Relaxed structures: InN

One point defect at a time was put into InN: N vacancy; In vacancy; N interstitial. The perfect cell has 36 atoms. Its lattice was held, and the atoms relaxed.

A neutral N interstitial in InN (P63mc), 36-atom cell, spin-polarized, relaxed in PBEsol (VASP):
37
Lattice="0 6.1294 5.716 -5.3082 3.0647 -5.716 -5.3082 -3.0647 5.716" pbc="T T T"
N -7.084 1.984 -3.569
N -3.539 2.066 -3.546
N -5.342 5.106 -3.536
N -3.539 4.179 -0.785
N -8.847 1.028 -0.682
N -5.305 1.001 -0.72
N -1.773 1.001 -0.72
N -5.312 7.166 -0.707
N -7.021 4.042 -0.586
In -3.539 2.11 -0.274
In -7.053 1.996 0.036
In -5.286 5.134 0.01
N -3.539 2.56 1.816
N -5.301 -1.081 2.147
N -8.847 5.085 2.117
N -7.043 2.041 2.18
N -5.348 5.159 2.155
N -1.73 5.159 2.155
N -3.539 1.599 2.699
In -8.847 1.073 2.796
In -7.08 4.094 2.844
In -5.316 7.16 2.834
In -3.539 4.378 2.92
In -5.506 0.84 3.01
In -1.572 0.84 3.01
N -7.074 4.101 5.009
N -3.539 4.082 5.026
N -5.364 0.977 5.13
In -3.539 2.01 5.639
In -7.1 2.07 5.726
In -8.847 5.107 5.707
In -5.306 5.102 5.715
In -1.772 5.102 5.715
In -5.333 -1.069 5.752
In -5.305 1.03 8.56
In -3.539 4.045 8.578
In -7.07 4.095 8.55
